Relaxed structures: Cd4Se3Te

In Cd4Se3Te, one Te atom in 4 was replaced by S or Sb. All runs used one cell of 32 atoms, in which the atoms and the lattice relaxed.

Cd4Se3Te (Amm2), relaxed in HISS:
{"group": "Amm2", "cell": {"a": 4.394, "b": 8.791, "c": 12.422}, "sites": [["Cd", "2b", 0.5, 0, 0.0011], ["Cd", "2b", 0.5, 0, 0.49], ["Cd", "4d", 0, 0.2403, 0.2544], ["Se", "2a", 0, 0, 0.1245], ["Se", "4e", 0.5, 0.248, 0.8749], ["Te", "2a", 0, 0, 0.6258]]}

Cd4Se3Te (Amm2), relaxed in HSE06:
{"group": "Amm2", "cell": {"a": 4.42, "b": 8.842, "c": 12.495}, "sites": [["Cd", "2b", 0.5, 0, 0.0011], ["Cd", "2b", 0.5, 0, 0.4901], ["Cd", "4d", 0, 0.2404, 0.2543], ["Se", "2a", 0, 0, 0.1245], ["Se", "4e", 0.5, 0.248, 0.8749], ["Te", "2a", 0, 0, 0.6258]]}

S substituting for Te in Cd4Se3Te (Amm2), 1 in 4, relaxed in r2SCAN:
{"group": "Cmm2", "cell": {"a": 8.771, "b": 17.532, "c": 12.376}, "sites": [["Cd", "4c", 0.25, 0.25, 0.0138], ["Cd", "4c", 0.25, 0.25, 0.4992], ["Cd", "4d", 0.2328, 0, 0.4981], ["Cd", "4d", 0.249, 0.5, 0.9995], ["Cd", "4e", 0, 0.1198, 0.2565], ["Cd", "4e", 0, 0.1214, 0.7474], ["Cd", "4e", 0, 0.3686, 0.2459], ["Cd", "4e", 0, 0.3819, 0.7394], ["S", "2a", 0, 0, 0.3748], ["Se", "2a", 0, 0, 0.8762], ["Se", "2b", 0, 0.5, 0.8747], ["Se", "4e", 0, 0.2467, 0.3752], ["Se", "8f", 0.246, 0.1226, 0.1291], ["Se", "8f", 0.2462, 0.1239, 0.621], ["Te", "2b", 0, 0.5, 0.3747], ["Te", "4e", 0, 0.2531, 0.8745]]}

S substituting for Te in Cd4Se3Te (Amm2), 1 in 4, relaxed in PBEsol:
{"group": "Cmm2", "cell": {"a": 8.694, "b": 17.375, "c": 12.267}, "sites": [["Cd", "4c", 0.25, 0.25, 0.0137], ["Cd", "4c", 0.25, 0.25, 0.4992], ["Cd", "4d", 0.2327, 0, 0.498], ["Cd", "4d", 0.249, 0.5, 0.9995], ["Cd", "4e", 0, 0.1198, 0.2566], ["Cd", "4e", 0, 0.1215, 0.7476], ["Cd", "4e", 0, 0.3687, 0.2459], ["Cd", "4e", 0, 0.3819, 0.7394], ["S", "2a", 0, 0, 0.3747], ["Se", "2a", 0, 0, 0.8763], ["Se", "2b", 0, 0.5, 0.8747], ["Se", "4e", 0, 0.2468, 0.3753], ["Se", "8f", 0.246, 0.1226, 0.1291], ["Se", "8f", 0.2461, 0.1239, 0.6211], ["Te", "2b", 0, 0.5, 0.3749], ["Te", "4e", 0, 0.2532, 0.8745]]}

S substituting for Te in Cd4Se3Te (Amm2), 1 in 4, relaxed in HISS:
{"group": "Cmm2", "cell": {"a": 8.728, "b": 17.453, "c": 12.332}, "sites": [["Cd", "4c", 0.25, 0.25, 0.0135], ["Cd", "4c", 0.25, 0.25, 0.4992], ["Cd", "4d", 0.2331, 0, 0.4981], ["Cd", "4d", 0.2491, 0.5, 0.9996], ["Cd", "4e", 0, 0.1198, 0.2564], ["Cd", "4e", 0, 0.1213, 0.7471], ["Cd", "4e", 0, 0.3687, 0.2461], ["Cd", "4e", 0, 0.3817, 0.74], ["S", "2a", 0, 0, 0.3749], ["Se", "2a", 0, 0, 0.8761], ["Se", "2b", 0, 0.5, 0.8747], ["Se", "4e", 0, 0.2467, 0.3753], ["Se", "8f", 0.2462, 0.1228, 0.129], ["Se", "8f", 0.2465, 0.1239, 0.6211], ["Te", "2b", 0, 0.5, 0.3747], ["Te", "4e", 0, 0.2528, 0.8745]]}

S substituting for Te in Cd4Se3Te (Amm2), 1 in 4, relaxed in HSE06:
{"group": "Cmm2", "cell": {"a": 8.779, "b": 17.555, "c": 12.404}, "sites": [["Cd", "4c", 0.25, 0.25, 0.0134], ["Cd", "4c", 0.25, 0.25, 0.4992], ["Cd", "4d", 0.2331, 0, 0.4981], ["Cd", "4d", 0.2491, 0.5, 0.9996], ["Cd", "4e", 0, 0.1199, 0.2564], ["Cd", "4e", 0, 0.1213, 0.7471], ["Cd", "4e", 0, 0.3688, 0.2461], ["Cd", "4e", 0, 0.3817, 0.7401], ["S", "2a", 0, 0, 0.3749], ["Se", "2a", 0, 0, 0.8761], ["Se", "2b", 0, 0.5, 0.8747], ["Se", "4e", 0, 0.2468, 0.3752], ["Se", "8f", 0.2462, 0.1228, 0.129], ["Se", "8f", 0.2465, 0.1239, 0.6211], ["Te", "2b", 0, 0.5, 0.3747], ["Te", "4e", 0, 0.2527, 0.8745]]}

Sb substituting for Te in Cd4Se3Te (Amm2), 1 in 4, relaxed in r2SCAN:
{"group": "Cmm2", "cell": {"a": 8.707, "b": 17.69, "c": 12.599}, "sites": [["Cd", "4c", 0.25, 0.25, 0.0111], ["Cd", "4c", 0.25, 0.25, 0.4978], ["Cd", "4d", 0.2405, 0, 0.5131], ["Cd", "4d", 0.2494, 0, 0.9995], ["Cd", "4e", 0, 0.1203, 0.746], ["Cd", "4e", 0, 0.1287, 0.2487], ["Cd", "4e", 0, 0.3712, 0.2447], ["Cd", "4e", 0, 0.3798, 0.7475], ["Sb", "2a", 0, 0, 0.3697], ["Se", "2a", 0, 0, 0.874], ["Se", "2b", 0, 0.5, 0.8749], ["Se", "4e", 0, 0.2517, 0.3736], ["Se", "8f", 0.2492, 0.3732, 0.6249], ["Se", "8f", 0.2499, 0.124, 0.1234], ["Te", "2b", 0, 0.5, 0.3764], ["Te", "4e", 0, 0.2497, 0.8737]]}

Sb substituting for Te in Cd4Se3Te (Amm2), 1 in 4, relaxed in PBEsol:
{"group": "Cmm2", "cell": {"a": 8.627, "b": 17.533, "c": 12.487}, "sites": [["Cd", "4c", 0.25, 0.25, 0.0112], ["Cd", "4c", 0.25, 0.25, 0.4978], ["Cd", "4d", 0.2406, 0, 0.5131], ["Cd", "4d", 0.2494, 0, 0.9995], ["Cd", "4e", 0, 0.1203, 0.7458], ["Cd", "4e", 0, 0.1289, 0.2486], ["Cd", "4e", 0, 0.3715, 0.2449], ["Cd", "4e", 0, 0.3797, 0.7477], ["Sb", "2a", 0, 0, 0.3695], ["Se", "2a", 0, 0, 0.8739], ["Se", "2b", 0, 0.5, 0.875], ["Se", "4e", 0, 0.2517, 0.3735], ["Se", "8f", 0.249, 0.3732, 0.6248], ["Se", "8f", 0.2498, 0.124, 0.1235], ["Te", "2b", 0, 0.5, 0.3766], ["Te", "4e", 0, 0.2496, 0.8737]]}

Sb substituting for Te in Cd4Se3Te (Amm2), 1 in 4, relaxed in HSE06:
{"group": "Cmm2", "cell": {"a": 8.691, "b": 17.738, "c": 12.658}, "sites": [["Cd", "4c", 0.25, 0.25, 0.0107], ["Cd", "4c", 0.25, 0.25, 0.4977], ["Cd", "4d", 0.2405, 0, 0.5155], ["Cd", "4d", 0.2496, 0, 0.9997], ["Cd", "4e", 0, 0.1205, 0.747], ["Cd", "4e", 0, 0.1292, 0.248], ["Cd", "4e", 0, 0.3708, 0.2445], ["Cd", "4e", 0, 0.3796, 0.748], ["Sb", "2a", 0, 0, 0.3675], ["Se", "2a", 0, 0, 0.8739], ["Se", "2b", 0, 0.5, 0.8746], ["Se", "4e", 0, 0.2518, 0.3735], ["Se", "8f", 0.2494, 0.3731, 0.625], ["Se", "8f", 0.2498, 0.3758, 0.1231], ["Te", "2b", 0, 0.5, 0.3758], ["Te", "4e", 0, 0.2497, 0.8735]]}
